Relaxed structures: CsRbSe

Films of CsRbSe with (100) faces were cut to different thicknesses. Each has the bulk's composition, and bare surfaces. Indices refer to the conventional cell of the ordered crystal (P4/nmm). On the cubic axes of the simpler crystal in which Cs and Rb aren't told apart, (100) is of the type {110}. The in-plane lattice was held at the bulk's, and all atoms relaxed.

CsRbSe (P4/nmm), relaxed in PBEsol (VASP):
{"group": "P4/nmm", "origin": 2, "cell": {"a": 5.744, "c": 24.424}, "sites": [["Cs", "2a", 0.25, 0.75, 0], ["Cs", "4f", 0.25, 0.75, 0.1729], ["Rb", "2b", 0.25, 0.75, 0.5], ["Rb", "4f", 0.25, 0.75, 0.3396], ["Se", "2c", 0.25, 0.25, 0.2603], ["Se", "2c", 0.25, 0.25, 0.5803], ["Se", "2c", 0.25, 0.25, 0.9136]]}

The (100) surface of CsRbSe (P4/nmm), 5.7 Å film, relaxed in PBEsol (VASP):
18
Lattice="5.7444 0 0 0 24.4239 0 0 0 15.8719" pbc="T T F"
Cs 2.872 14.293 6.321
Cs 2.872 18.178 6.332
Cs 2.872 22.559 6.302
Rb 2.872 1.891 6.536
Rb 2.872 6.276 6.509
Rb 2.872 9.909 6.538
Se 0 0.106 6.876
Se 0 8.103 6.879
Se 0 16.242 6.894
Se 2.872 4.109 8.993
Se 2.872 12.106 8.996
Se 2.872 20.394 8.978
Rb 0 2.303 9.334
Rb 0 10.321 9.336
Rb 0 5.936 9.363
Cs 0 18.458 9.54
Cs 0 14.077 9.57
Cs 0 22.343 9.551

The (100) surface of CsRbSe (P4/nmm), 8.6 Å film, relaxed in PBEsol (VASP):
27
Lattice="5.7444 0 0 0 24.4239 0 0 0 18.7439" pbc="T T F"
Cs 2.872 14.231 6.36
Cs 2.872 18.227 6.393
Cs 2.872 22.6 6.418
Se 0 0.197 6.637
Rb 2.872 2.005 6.606
Rb 2.872 6.253 6.621
Se 0 16.232 6.55
Se 0 8.096 6.707
Rb 2.872 9.93 6.652
Rb 0 2.17 9.372
Se 2.872 4.116 9.372
Rb 0 6.06 9.372
Rb 0 10.146 9.372
Se 2.872 12.058 9.372
Cs 0 14.151 9.372
Cs 0 18.326 9.372
Se 2.872 20.389 9.372
Cs 0 22.443 9.372
Se 0 8.096 12.037
Se 0 0.197 12.107
Rb 2.872 2.005 12.138
Rb 2.872 6.253 12.123
Rb 2.872 9.93 12.092
Se 0 16.232 12.194
Cs 2.872 22.6 12.326
Cs 2.872 14.231 12.384
Cs 2.872 18.227 12.35

The (100) surface of CsRbSe (P4/nmm), 11.5 Å film, relaxed in PBEsol (VASP):
36
Lattice="5.7444 0 0 0 24.4239 0 0 0 21.6158" pbc="T T F"
Cs 2.872 14.191 6.333
Cs 2.872 18.176 6.299
Cs 2.872 22.597 6.326
Rb 2.872 1.984 6.633
Rb 2.872 6.216 6.645
Rb 2.872 9.879 6.631
Se 0 16.187 6.64
Se 0 0.184 6.735
Se 0 8.053 6.819
Se 2.872 20.37 9.113
Se 2.872 12.046 9.22
Se 2.872 4.094 9.298
Cs 0 18.299 9.415
Cs 0 22.433 9.425
Rb 0 2.135 9.478
Rb 0 6.049 9.489
Rb 0 10.12 9.451
Cs 0 14.149 9.459
Rb 2.872 6.163 12.127
Rb 2.872 10.076 12.138
Rb 2.872 2.092 12.164
Cs 2.872 14.203 12.191
Cs 2.872 18.337 12.201
Cs 2.872 22.487 12.157
Se 0 8.118 12.318
Se 0 0.166 12.395
Se 0 16.266 12.503
Se 2.872 4.159 14.797
Se 2.872 12.028 14.881
Rb 0 2.333 14.985
Rb 0 5.996 14.971
Rb 0 10.228 14.983
Se 2.872 20.449 14.975
Cs 0 14.039 15.289
Cs 0 18.46 15.316
Cs 0 22.445 15.282
